Relaxed structures: Be3ZnTe4

In Be3ZnTe4, one Be atom in 12 (site 1 of 3) was replaced by Al or Ag. All runs used one cell of 32 atoms, in which the atoms and the lattice relaxed.

Be3ZnTe4 (R3m), relaxed in PBEsol (VASP):
{"group": "R3m", "cell": {"a": 4.05, "c": 39.779}, "sites": [["Be", "3a", 0, 0, 0.2475], ["Be", "3a", 0, 0, 0.5], ["Be", "3a", 0, 0, 0.7527], ["Te", "3a", 0, 0, 0.1863], ["Te", "3a", 0, 0, 0.4389], ["Te", "3a", 0, 0, 0.6919], ["Te", "3a", 0, 0, 0.9336], ["Zn", "3a", 0, 0, 0.9991]]}

Al substituting for Be (site 1 of 3) in Be3ZnTe4 (R3m), 1 in 12, relaxed in PBEsol (VASP):
{"group": "R3m", "cell": {"a": 8.168, "c": 39.825}, "sites": [["Al", "3a", 0, 0, 0.7516], ["Be", "3a", 0, 0, 0.2467], ["Be", "3a", 0, 0, 0.5002], ["Be", "9b", 0.0004, 0.5002, 0.247], ["Be", "9b", 0.0052, 0.5026, 0.7535], ["Be", "9b", 0.1688, 0.3375, 0.8337], ["Te", "3a", 0, 0, 0.0667], ["Te", "3a", 0, 0, 0.3073], ["Te", "3a", 0, 0, 0.5613], ["Te", "3a", 0, 0, 0.8175], ["Te", "9b", 0.0226, 0.5113, 0.0653], ["Te", "9b", 0.1669, 0.3338, 0.1475], ["Te", "9b", 0.167, 0.334, 0.8947], ["Te", "9b", 0.1673, 0.3346, 0.6415], ["Zn", "3a", 0, 0, 0.001], ["Zn", "9b", 0.0009, 0.5005, 0.9993]]}

Ag substituting for Be (site 1 of 3) in Be3ZnTe4 (R3m), 1 in 12, spin-polarized, relaxed in PBEsol (VASP):
{"group": "R3m", "cell": {"a": 8.132, "c": 40.208}, "sites": [["Ag", "3a", 0, 0, 0.2531], ["Be", "3a", 0, 0, 0.7471], ["Be", "3a", 0, 0, 0.9999], ["Be", "9b", 0.0001, 0.5, 0.7473], ["Be", "9b", 0.1669, 0.3338, 0.5859], ["Be", "9b", 0.1672, 0.3345, 0.3343], ["Te", "3a", 0, 0, 0.061], ["Te", "3a", 0, 0, 0.3192], ["Te", "3a", 0, 0, 0.5663], ["Te", "3a", 0, 0, 0.8065], ["Te", "9b", 0, 0.5, 0.3136], ["Te", "9b", 0.0227, 0.5114, 0.5641], ["Te", "9b", 0.1667, 0.3335, 0.1414], ["Te", "9b", 0.1678, 0.3356, 0.395], ["Zn", "3a", 0, 0, 0.5012], ["Zn", "9b", 0.0038, 0.5019, 0.5002]]}
